Computed properties of Bi2NClI2 (P-4m2)

This crystal was built from La2NClI2 (P-4m2; itself made from LaOF by substitution) by replacing La by Bi.

We optimised the atoms and lattice with plane-wave PBEsol in our DFT code, keeping the symmetry. We then ran r2SCAN+D4 (VASP) on the result. For comparison we relaxed it with the machine-learned potential SevenNet-l3i5.

Computing times, on virtual CPUs of a shared Intel Xeon (Granite Rapids) server
Method | k-points | One run
PBEsol (our DFT code) | 8×8×6 | 1.9 min on 1 CPU
r2SCAN+D4 (VASP) | 8×8×6 | not given
HSE06 (our DFT code) | 5×5×3 | 6.6 min on 1 CPU
SevenNet-l3i5 | n/a | under 1 s on 1 CPU
One run is the wall time to compute the 6-atom cell from scratch, at fixed geometry with those k-points, plus any analysis of its bands, orbitals and charges, which differs between methods.

A machine-learned potential finds that this structure, once disturbed, distorts and gains at least 565 meV per atom. The density of states is a broadened average over interpolated bands, and can be 20% or more from the value at the Fermi level itself. The formation energy's elemental references include the I2 molecule.

Formation energy (eV/atom): PBEsol gives 0.267, SevenNet-l3i5 gives 0.322
Volume per atom (Å³): PBEsol gives 28.11, SevenNet-l3i5 gives 28.89
Density of states at E_F (states/eV per atom): PBEsol gives 0.29, r2SCAN+D4 gives 0.19

It has no band gap in PBEsol, and the states at the Fermi level are mainly I p and Bi p.

At 0 K, SevenNet-l3i5 finds it unstable, with imaginary vibration at the zone centre (down to 217i cm⁻¹). In PBEsol it is unstable against its elements.

Tetragonal, P-4m2 (No. 115), with a = 4.890 Å, c = 7.054 Å
N 1c (1/2, 1/2, 1/2)
Cl 1d (0, 0, 1/2)
I 1b (1/2, 1/2, 0), 1a (0, 0, 0)
Bi 2g (0, 1/2, 0.323)